Relaxed structures: ZrN

In ZrN, every Zr atom was replaced by Nb or Hf. Each began in the structure of ZrN, and the atoms and the lattice relaxed within its symmetry.

ZrN (P63/mmc), relaxed in MS2 (VASP):
{"group": "P6_3/mmc", "cell": {"a": 3.18, "c": 5.471}, "sites": [["N", "2a", 0, 0, 0], ["Zr", "2c", "1/3", "2/3", 0.25]]}

NbN (P63/mmc), relaxed in MS2 (VASP):
{"group": "P6_3/mmc", "cell": {"a": 2.966, "c": 5.551}, "sites": [["N", "2a", 0, 0, 0], ["Nb", "2c", "1/3", "2/3", 0.25]]}

HfN (P63/mmc), relaxed in MS2 (VASP):
{"group": "P6_3/mmc", "cell": {"a": 3.122, "c": 5.393}, "sites": [["Hf", "2c", "1/3", "2/3", 0.25], ["N", "2a", 0, 0, 0]]}

NbN (P63/mmc), held on the lattice of ZrN, relaxed in r2SCAN (VASP):
{"group": "P6_3/mmc", "cell": {"a": 3.187, "c": 5.488}, "sites": [["N", "2a", 0, 0, 0], ["Nb", "2c", "1/3", "2/3", 0.25]]}

NbN (P63/mmc), held on the lattice of ZrN, relaxed in PBE (VASP):
{"group": "P6_3/mmc", "cell": {"a": 3.194, "c": 5.495}, "sites": [["N", "2a", 0, 0, 0], ["Nb", "2c", "1/3", "2/3", 0.25]]}

NbN (P63/mmc), held on the lattice of ZrN, relaxed in MS2 (VASP):
{"group": "P6_3/mmc", "cell": {"a": 3.18, "c": 5.469}, "sites": [["N", "2a", 0, 0, 0], ["Nb", "2c", "1/3", "2/3", 0.25]]}
